Relaxed structures: C2N2O6S2

Hydrostatic pressure was applied to C2N2O6S2. The atoms and the lattice relaxed at each pressure.

C2N2O6S2 (C2/c), relaxed in rVV10:
{"group": "C2/c", "cell": {"a": 6.781, "b": 7.87, "c": 11.685, "beta": 94.9}, "sites": [["C", "8f", 0.0723, 0.0571, 0.4728], ["N", "8f", 0.2476, 0.4377, 0.4802], ["O", "8f", 0.0054, 0.1383, 0.1171], ["O", "8f", 0.1126, 0.2888, 0.8818], ["O", "8f", 0.2162, 0.4693, 0.2599], ["S", "8f", 0.2311, 0.4367, 0.8655]]}

C2N2O6S2 (C2/c), relaxed in HSE06+D3(BJ):
{"group": "C2/c", "cell": {"a": 6.771, "b": 7.932, "c": 11.783, "beta": 96.24}, "sites": [["C", "8f", 0.0701, 0.0573, 0.4751], ["N", "8f", 0.2471, 0.0618, 0.5236], ["O", "8f", 0.0148, 0.1372, 0.113], ["O", "8f", 0.1225, 0.2909, 0.8847], ["O", "8f", 0.2234, 0.4795, 0.2628], ["S", "8f", 0.2411, 0.4324, 0.8671]]}

C2N2O6S2 (C2/c), at 1.5 GPa, relaxed in r2SCAN+D3(BJ):
{"group": "C2/c", "cell": {"a": 6.594, "b": 7.651, "c": 11.3, "beta": 95.43}, "sites": [["C", "8f", 0.0723, 0.0589, 0.4729], ["N", "8f", 0.2443, 0.4371, 0.4788], ["O", "8f", 0.0129, 0.1429, 0.1182], ["O", "8f", 0.1082, 0.2843, 0.8809], ["O", "8f", 0.2154, 0.4744, 0.2551], ["S", "8f", 0.2307, 0.4323, 0.8635]]}

C2N2O6S2 (C2/c), at 1.5 GPa, relaxed in rVV10:
{"group": "C2/c", "cell": {"a": 6.619, "b": 7.674, "c": 11.402, "beta": 94.29}, "sites": [["C", "8f", 0.0739, 0.0583, 0.4717], ["N", "8f", 0.2417, 0.4371, 0.4815], ["O", "8f", 0.0057, 0.142, 0.1197], ["O", "8f", 0.1032, 0.2854, 0.8792], ["O", "8f", 0.214, 0.4658, 0.2563], ["S", "8f", 0.2264, 0.4363, 0.8636]]}

C2N2O6S2 (C2/c), at 1.5 GPa, relaxed in HSE06+D3(BJ):
{"group": "C2/c", "cell": {"a": 6.583, "b": 7.695, "c": 11.401, "beta": 95.49}, "sites": [["C", "8f", 0.072, 0.0587, 0.4736], ["N", "8f", 0.2462, 0.4371, 0.478], ["O", "8f", 0.0154, 0.141, 0.1167], ["O", "8f", 0.1121, 0.2861, 0.8821], ["O", "8f", 0.2189, 0.4761, 0.2576], ["S", "8f", 0.2352, 0.4317, 0.8646]]}

C2N2O6S2 (C2/c), at 3 GPa, relaxed in r2SCAN+D3(BJ):
{"group": "C2/c", "cell": {"a": 6.478, "b": 7.513, "c": 11.135, "beta": 94.93}, "sites": [["C", "8f", 0.0737, 0.0597, 0.4721], ["N", "8f", 0.24, 0.4368, 0.4799], ["O", "8f", 0.0128, 0.1453, 0.1199], ["O", "8f", 0.1018, 0.2816, 0.8794], ["O", "8f", 0.2142, 0.4718, 0.2532], ["S", "8f", 0.2277, 0.4318, 0.8626]]}

C2N2O6S2 (C2/c), at 3 GPa, relaxed in rVV10:
{"group": "C2/c", "cell": {"a": 6.516, "b": 7.542, "c": 11.236, "beta": 93.97}, "sites": [["C", "8f", 0.075, 0.0591, 0.471], ["N", "8f", 0.2379, 0.4368, 0.4824], ["O", "8f", 0.0061, 0.1448, 0.1211], ["O", "8f", 0.097, 0.2829, 0.8777], ["O", "8f", 0.2129, 0.4638, 0.2541], ["S", "8f", 0.2236, 0.4356, 0.8625]]}

C2N2O6S2 (C2/c), at 3 GPa, relaxed in HSE06+D3(BJ):
{"group": "C2/c", "cell": {"a": 6.469, "b": 7.549, "c": 11.191, "beta": 95.1}, "sites": [["C", "8f", 0.0732, 0.0596, 0.4728], ["N", "8f", 0.242, 0.4366, 0.4788], ["O", "8f", 0.0156, 0.1438, 0.1186], ["O", "8f", 0.1055, 0.2829, 0.8806], ["O", "8f", 0.2168, 0.4744, 0.2546], ["S", "8f", 0.2318, 0.4308, 0.8632]]}

C2N2O6S2 (C2/c), at 6 GPa, relaxed in r2SCAN+D3(BJ):
{"group": "C2/c", "cell": {"a": 6.325, "b": 7.322, "c": 10.923, "beta": 94.39}, "sites": [["C", "8f", 0.0754, 0.0607, 0.4711], ["N", "8f", 0.234, 0.437, 0.4813], ["O", "8f", 0.0128, 0.1491, 0.1218], ["O", "8f", 0.0928, 0.2776, 0.8771], ["O", "8f", 0.2127, 0.4685, 0.2507], ["S", "8f", 0.2235, 0.4309, 0.8612]]}

C2N2O6S2 (C2/c), at 6 GPa, relaxed in rVV10:
{"group": "C2/c", "cell": {"a": 6.372, "b": 7.356, "c": 11.022, "beta": 93.55}, "sites": [["C", "8f", 0.0765, 0.0602, 0.4702], ["N", "8f", 0.2323, 0.4372, 0.4836], ["O", "8f", 0.0066, 0.1491, 0.1228], ["O", "8f", 0.0883, 0.2787, 0.8756], ["O", "8f", 0.2119, 0.4616, 0.2516], ["S", "8f", 0.2197, 0.4341, 0.8613]]}

C2N2O6S2 (C2/c), at 6 GPa, relaxed in HSE06+D3(BJ):
{"group": "C2/c", "cell": {"a": 6.315, "b": 7.347, "c": 10.943, "beta": 94.59}, "sites": [["C", "8f", 0.075, 0.0608, 0.4717], ["N", "8f", 0.236, 0.4365, 0.4801], ["O", "8f", 0.0159, 0.148, 0.1208], ["O", "8f", 0.0963, 0.2784, 0.8783], ["O", "8f", 0.2145, 0.4717, 0.2514], ["S", "8f", 0.2273, 0.4296, 0.8616]]}
